Relaxed structures: LiSc2Pt

Films of LiSc2Pt with (110) faces were cut to different thicknesses. Each has the bulk's composition, and bare surfaces. The in-plane lattice was held at the bulk's, and all atoms relaxed.

LiSc2Pt (Fm-3m), relaxed in LDA (SIESTA):
{"group": "Fm-3m", "cell": {"a": 6.449}, "sites": [["Li", "4a", 0, 0, 0], ["Pt", "4b", 0, 0, 0.5], ["Sc", "8c", 0.25, 0.25, 0.25]]}

The (110) surface of LiSc2Pt (Fm-3m), 4.6 Å film, relaxed in r2SCAN (VASP):
8
Lattice="4.6578 0 0 0 6.5871 0 0 0 15.3083" pbc="T T F"
Li 2.329 3.294 6.302
Sc 0 1.491 6.471
Sc 0 5.096 6.471
Pt 2.329 0 6.949
Pt 0 3.294 8.359
Sc 2.329 1.802 8.838
Sc 2.329 4.785 8.838
Li 0 0 9.006

The (110) surface of LiSc2Pt (Fm-3m), 4.6 Å film, relaxed in PBEsol (GPAW):
8
Lattice="4.6209 0 0 0 6.5349 0 0 0 15.3083" pbc="T T F"
Li 2.31 3.267 6.303
Sc 0 1.482 6.483
Sc 0 5.053 6.483
Pt 2.31 0 6.934
Pt 0 3.267 8.374
Sc 2.31 1.785 8.825
Sc 2.31 4.75 8.825
Li 0 0 9.006

The (110) surface of LiSc2Pt (Fm-3m), 4.6 Å film, relaxed in LDA (SIESTA):
8
Lattice="4.5601 0 0 0 6.449 0 0 0 15.3083" pbc="T T F"
Li 2.28 3.225 6.37
Sc 0 1.465 6.488
Sc 0 4.984 6.488
Pt 2.28 0 6.939
Pt 0 3.225 8.369
Sc 2.28 1.759 8.82
Sc 2.28 4.69 8.82
Li 0 0 8.939

The (110) surface of LiSc2Pt (Fm-3m), 6.9 Å film, relaxed in r2SCAN (VASP):
12
Lattice="4.6578 0 0 0 6.5871 0 0 0 17.6166" pbc="T T F"
Li 2.329 3.294 5.345
Sc 0 1.588 6.538
Sc 0 4.999 6.538
Pt 2.329 0 6.767
Li 0 0 8.808
Sc 2.329 1.712 8.808
Pt 0 3.294 8.808
Sc 2.329 4.875 8.808
Pt 2.329 0 10.849
Sc 0 1.588 11.078
Sc 0 4.999 11.078
Li 2.329 3.294 12.272

The (110) surface of LiSc2Pt (Fm-3m), 6.9 Å film, relaxed in PBEsol (GPAW):
12
Lattice="4.6209 0 0 0 6.5349 0 0 0 17.6166" pbc="T T F"
Li 2.31 3.267 5.441
Sc 0 1.574 6.563
Sc 0 4.961 6.563
Pt 2.31 0 6.779
Li 0 0 8.808
Sc 2.31 1.703 8.808
Pt 0 3.267 8.808
Sc 2.31 4.832 8.808
Pt 2.31 0 10.837
Sc 0 1.574 11.053
Sc 0 4.961 11.053
Li 2.31 3.267 12.176

The (110) surface of LiSc2Pt (Fm-3m), 6.9 Å film, relaxed in LDA (SIESTA):
12
Lattice="4.5601 0 0 0 6.449 0 0 0 17.6166" pbc="T T F"
Li 2.28 3.225 6.025
Sc 0 1.529 6.574
Sc 0 4.92 6.574
Pt 2.28 0 6.809
Li 0 0 8.808
Sc 2.28 1.679 8.808
Pt 0 3.225 8.808
Sc 2.28 4.77 8.808
Pt 2.28 0 10.807
Sc 0 1.529 11.043
Sc 0 4.92 11.043
Li 2.28 3.225 11.591

The (110) surface of LiSc2Pt (Fm-3m), 9.2 Å film, relaxed in r2SCAN (VASP) (doubtful: two programs disagree under PBEsol):
16
Lattice="4.6578 0 0 0 6.5871 0 0 0 19.9249" pbc="T T F"
Li 2.329 3.294 6.239
Sc 0 1.54 6.494
Sc 0 5.047 6.494
Pt 2.329 0 6.779
Pt 0 3.294 8.74
Li 0 0 8.834
Sc 2.329 1.674 8.798
Sc 2.329 4.913 8.798
Sc 0 1.62 11.127
Li 2.329 3.294 11.091
Sc 0 4.967 11.127
Pt 2.329 0 11.185
Pt 0 3.294 13.146
Sc 2.329 1.753 13.431
Sc 2.329 4.834 13.431
Li 0 0 13.686

The (110) surface of LiSc2Pt (Fm-3m), 9.2 Å film, relaxed in PBEsol (GPAW) (doubtful: two programs disagree under PBEsol):
16
Lattice="4.6209 0 0 0 6.5349 0 0 0 19.9249" pbc="T T F"
Li 2.31 3.267 6.226
Sc 0 1.531 6.521
Sc 0 5.004 6.521
Pt 2.31 0 6.795
Pt 0 3.267 8.749
Li 0 0 8.829
Sc 2.31 1.665 8.805
Sc 2.31 4.87 8.805
Sc 0 1.603 11.12
Li 2.31 3.267 11.096
Sc 0 4.932 11.12
Pt 2.31 0 11.176
Pt 0 3.267 13.13
Sc 2.31 1.736 13.404
Sc 2.31 4.799 13.404
Li 0 0 13.699

The (110) surface of LiSc2Pt (Fm-3m), 9.2 Å film, relaxed in LDA (SIESTA):
16
Lattice="4.5601 0 0 0 6.449 0 0 0 19.9249" pbc="T T F"
Li 2.28 3.225 6.387
Sc 0 1.513 6.549
Sc 0 4.936 6.549
Pt 2.28 0 6.842
Li 0 0 8.827
Sc 2.28 1.638 8.835
Pt 0 3.225 8.756
Sc 2.28 4.811 8.835
Sc 0 1.586 11.09
Li 2.28 3.225 11.098
Sc 0 4.863 11.09
Pt 2.28 0 11.169
Pt 0 3.225 13.082
Sc 2.28 1.712 13.376
Sc 2.28 4.737 13.376
Li 0 0 13.538
